Relaxed structures: In3Ga2Al3N8

One point defect at a time was put into In3Ga2Al3N8: Ga vacancy (site 1 of 2); Al-on-Ga antisite (site 1 of 2); H interstitial. The perfect cell has 32 atoms. Its lattice was held, and the atoms relaxed.

In3Ga2Al3N8 (Cmm2), relaxed in r2SCAN (VASP):
{"group": "Cmm2", "cell": {"a": 6.552, "b": 6.555, "c": 9.279}, "sites": [["Al", "2b", 0, 0.5, 0.9816], ["Al", "4c", 0.25, 0.25, 0.7589], ["Ga", "2a", 0, 0, 0.5197], ["Ga", "2a", 0, 0, 0.9804], ["In", "2b", 0, 0.5, 0.518], ["In", "4c", 0.25, 0.25, 0.2412], ["N", "4d", 0.2344, 0, 0.652], ["N", "4d", 0.2428, 0.5, 0.093], ["N", "4e", 0, 0.2319, 0.3881], ["N", "4e", 0, 0.2584, 0.8669]]}

In3Ga2Al3N8 (Cmm2), relaxed in PBEsol (VASP):
{"group": "Cmm2", "cell": {"a": 6.551, "b": 6.553, "c": 9.256}, "sites": [["Al", "2b", 0, 0.5, 0.9822], ["Al", "4c", 0.25, 0.25, 0.7586], ["Ga", "2a", 0, 0, 0.5193], ["Ga", "2a", 0, 0, 0.9808], ["In", "2b", 0, 0.5, 0.5177], ["In", "4c", 0.25, 0.25, 0.2415], ["N", "4d", 0.2342, 0, 0.651], ["N", "4d", 0.2438, 0.5, 0.0936], ["N", "4e", 0, 0.2319, 0.3881], ["N", "4e", 0, 0.2576, 0.8673]]}

A neutral Ga vacancy (site 1 of 2) in In3Ga2Al3N8 (Cmm2), 32-atom cell, spin-polarized, relaxed in r2SCAN (VASP) (doubtful: the cell, or its vacuum, may be too small for this result):
{"group": "Imm2", "cell": {"a": 6.552, "b": 6.555, "c": 18.558}, "sites": [["Al", "2b", 0, 0.5, 0.4777], ["Al", "2b", 0, 0.5, 0.9923], ["Al", "8e", 0.2484, 0.2565, 0.8769], ["Ga", "2a", 0, 0, 0.256], ["Ga", "2a", 0, 0, 0.4896], ["Ga", "2a", 0, 0, 0.7645], ["In", "2b", 0, 0.5, 0.2586], ["In", "2b", 0, 0.5, 0.7582], ["In", "8e", 0.242, 0.2436, 0.6228], ["N", "4c", 0.1225, 0.5, 0.567], ["N", "4c", 0.2287, 0, 0.3208], ["N", "4c", 0.2385, 0, 0.8276], ["N", "4c", 0.2446, 0.5, 0.0466], ["N", "4d", 0, 0.2238, 0.6987], ["N", "4d", 0, 0.2329, 0.1905], ["N", "4d", 0, 0.2519, 0.4303], ["N", "4d", 0, 0.2907, 0.9256]]}

A neutral Ga vacancy (site 1 of 2) in In3Ga2Al3N8 (Cmm2), 32-atom cell, spin-polarized, relaxed in PBEsol (VASP) (doubtful: the cell, or its vacuum, may be too small for this result):
{"group": "Imm2", "cell": {"a": 6.551, "b": 6.553, "c": 18.511}, "sites": [["Al", "2b", 0, 0.5, 0.4774], ["Al", "2b", 0, 0.5, 0.9926], ["Al", "8e", 0.2484, 0.257, 0.8766], ["Ga", "2a", 0, 0, 0.2555], ["Ga", "2a", 0, 0, 0.4898], ["Ga", "2a", 0, 0, 0.7645], ["In", "2b", 0, 0.5, 0.2583], ["In", "2b", 0, 0.5, 0.7579], ["In", "8e", 0.2418, 0.2434, 0.6231], ["N", "4c", 0.1197, 0.5, 0.568], ["N", "4c", 0.2284, 0, 0.3201], ["N", "4c", 0.2387, 0, 0.8273], ["N", "4c", 0.2457, 0.5, 0.0469], ["N", "4d", 0, 0.2235, 0.699], ["N", "4d", 0, 0.233, 0.1904], ["N", "4d", 0, 0.2505, 0.4303], ["N", "4d", 0, 0.2906, 0.9255]]}

A neutral Al-on-Ga antisite (site 1 of 2) in In3Ga2Al3N8 (Cmm2), 32-atom cell, relaxed in r2SCAN (VASP):
32
Lattice="0 6.5517 0 -6.5549 0 0 3.2774 -3.2759 9.2792" pbc="T T T"
N 0 1.643 0.828
N 0 4.909 0.828
N -3.277 1.591 0.862
N -3.277 4.96 0.862
In -4.923 1.632 2.228
In -1.632 1.632 2.228
In -4.923 4.919 2.228
In -1.632 4.919 2.228
N -5.039 0 3.604
N -1.516 0 3.604
N -4.803 3.276 3.589
N -1.752 3.276 3.589
In -3.277 0 4.806
Ga 0 0 4.835
Ga -3.277 3.276 4.812
In 0 3.276 4.805
N -3.277 -1.743 6.045
N -3.277 1.743 6.045
N 0 -1.543 6.062
N 0 1.543 6.062
Al -1.644 -1.644 7.052
Al 1.644 -1.644 7.052
Al -1.644 1.644 7.052
Al 1.644 1.644 7.052
N -1.695 0 8.047
N 1.695 0 8.047
N -1.625 3.276 8.08
N 1.625 3.276 8.08
Al -3.277 0 9.113
Ga 0 0 9.097
Al -3.277 3.276 9.1
Al 0 3.276 9.105

A neutral Al-on-Ga antisite (site 1 of 2) in In3Ga2Al3N8 (Cmm2), 32-atom cell, relaxed in PBEsol (VASP):
32
Lattice="0 6.5507 0 -6.5534 0 0 3.2767 -3.2754 9.2557" pbc="T T T"
N 0 1.642 0.835
N 0 4.908 0.835
N -3.277 1.598 0.865
N -3.277 4.953 0.865
In -4.921 1.633 2.225
In -1.632 1.633 2.225
In -4.921 4.918 2.225
In -1.632 4.918 2.225
N -5.037 0 3.594
N -1.516 0 3.594
N -4.801 3.275 3.58
N -1.752 3.275 3.58
In -3.277 0 4.79
Ga 0 0 4.817
Ga -3.277 3.275 4.795
In 0 3.275 4.79
N -3.277 -1.744 6.022
N 0 -1.541 6.037
N 0 1.541 6.037
N -3.277 1.744 6.022
Al -1.643 -1.644 7.031
Al 1.643 -1.644 7.031
Al -1.643 1.644 7.031
Al 1.643 1.644 7.031
N -1.69 0 8.029
N 1.69 0 8.029
N -1.624 3.275 8.06
N 1.624 3.275 8.06
Al -3.277 0 9.096
Ga 0 0 9.077
Al -3.277 3.275 9.082
Al 0 3.275 9.087

A neutral H interstitial in In3Ga2Al3N8 (Cmm2), 32-atom cell, relaxed in r2SCAN (VASP):
33
Lattice="0 6.5517 0 -6.5549 0 0 3.2774 -3.2759 9.2792" pbc="T T T"
N -3.188 1.627 0.837
N -0.002 1.717 0.83
N 0.035 4.9 0.872
N -3.233 4.995 0.886
In -4.88 1.552 2.077
In -1.594 1.699 2.271
In -4.882 4.871 2.251
In -1.591 4.981 2.261
N -4.978 0.004 3.595
N -1.453 0.061 3.622
N -1.744 3.345 3.627
N -4.748 3.129 3.791
H -4.802 2.143 4.11
In -3.207 0.04 4.811
Ga 0.048 0.054 4.84
Ga -3.153 3.349 4.945
In -0.049 3.371 4.887
N -3.216 -1.665 6.11
N 0.045 -1.456 6.1
N 0.047 1.588 6.07
N -3.212 1.77 6.092
Al -1.583 -1.572 7.102
Al 1.686 -1.583 7.073
Al -1.581 1.667 7.081
Al 1.688 1.678 7.052
N 1.628 3.31 8.036
N -1.641 0.05 8.087
N 1.74 0.053 8.05
N -1.531 3.318 8.062
Al -3.243 0.049 9.112
Ga 0.063 0.053 9.109
Ga -3.247 3.294 9.087
Al 0.063 3.299 9.108

A neutral H interstitial in In3Ga2Al3N8 (Cmm2), 32-atom cell, relaxed in PBEsol (VASP):
33
Lattice="0 6.5507 0 -6.5534 0 0 3.2767 -3.2754 9.2557" pbc="T T T"
N -3.185 1.633 0.84
N -0.002 1.713 0.833
N 0.034 4.909 0.875
N -3.236 4.988 0.891
In -4.876 1.562 2.073
In -1.592 1.699 2.267
In -4.884 4.873 2.253
In -1.592 4.982 2.256
N -4.977 0.013 3.585
N -1.453 0.062 3.611
N -1.741 3.345 3.614
N -4.747 3.1 3.78
H -4.809 2.105 4.131
In -3.206 0.041 4.795
Ga 0.048 0.058 4.821
Ga -3.152 3.346 4.923
In -0.046 3.375 4.866
N 0.046 1.591 6.044
N -3.216 -1.666 6.082
N 0.046 -1.451 6.072
N -3.21 1.771 6.068
Al 1.688 1.679 7.03
Al -1.583 -1.571 7.079
Al 1.686 -1.582 7.051
Al -1.579 1.669 7.06
N 1.735 0.054 8.033
N -1.535 3.32 8.045
N 1.632 3.311 8.019
N -1.635 0.051 8.07
Al -3.242 0.052 9.094
Ga 0.063 0.053 9.09
Ga -3.245 3.297 9.067
Al 0.062 3.299 9.091
